Relaxed structures: B2O3

In B2O3, every B atom was replaced by Al or Ga. Each began in the structure of B2O3, and the atoms and the lattice relaxed within its symmetry.

B2O3 (P3121), relaxed in LDA (GPAW):
{"group": "P3_121", "cell": {"a": 4.287, "c": 8.024}, "sites": [["B", "6c", 0.1512, 0.7562, 0.44], ["O", "3a", 0, 0.1455, "2/3"], ["O", "6c", 0.1654, 0.6028, 0.8751]]}

B2O3 (P3121), relaxed in PBE (SIESTA):
{"group": "P3_121", "cell": {"a": 4.376, "c": 8.415}, "sites": [["B", "6c", 0.1668, 0.7688, 0.4417], ["O", "3a", 0, 0.1573, "2/3"], ["O", "6c", 0.1477, 0.6005, 0.8722]]}

Al2O3 (P3121), relaxed in LDA (GPAW):
{"group": "P3_121", "cell": {"a": 5.009, "c": 8.209}, "sites": [["Al", "6c", 0.1566, 0.6792, 0.3983], ["O", "3a", 0, 0.1561, "2/3"], ["O", "6c", 0.2347, 0.6172, 0.9141]]}

Al2O3 (P3121), relaxed in PBE (SIESTA):
{"group": "P3_121", "cell": {"a": 5.093, "c": 8.312}, "sites": [["Al", "6c", 0.1576, 0.6796, 0.3986], ["O", "3a", 0, 0.1595, "2/3"], ["O", "6c", 0.2339, 0.6193, 0.9138]]}

Ga2O3 (P3121), relaxed in PBEsol (VASP):
{"group": "P3_121", "cell": {"a": 5.179, "c": 8.589}, "sites": [["Ga", "6c", 0.1481, 0.6834, 0.3976], ["O", "3a", 0, 0.1289, "2/3"], ["O", "6c", 0.2421, 0.6161, 0.9136]]}

Ga2O3 (P3121), relaxed in LDA (GPAW):
{"group": "P3_121", "cell": {"a": 5.13, "c": 8.6}, "sites": [["Ga", "6c", 0.1328, 0.6844, 0.3974], ["O", "3a", 0, 0.0941, "2/3"], ["O", "6c", 0.259, 0.6189, 0.9131]]}

Ga2O3 (P3121), relaxed in PBE (SIESTA):
{"group": "P3_121", "cell": {"a": 5.268, "c": 8.759}, "sites": [["Ga", "6c", 0.1504, 0.685, 0.3974], ["O", "3a", 0, 0.1293, "2/3"], ["O", "6c", 0.2402, 0.6152, 0.9135]]}
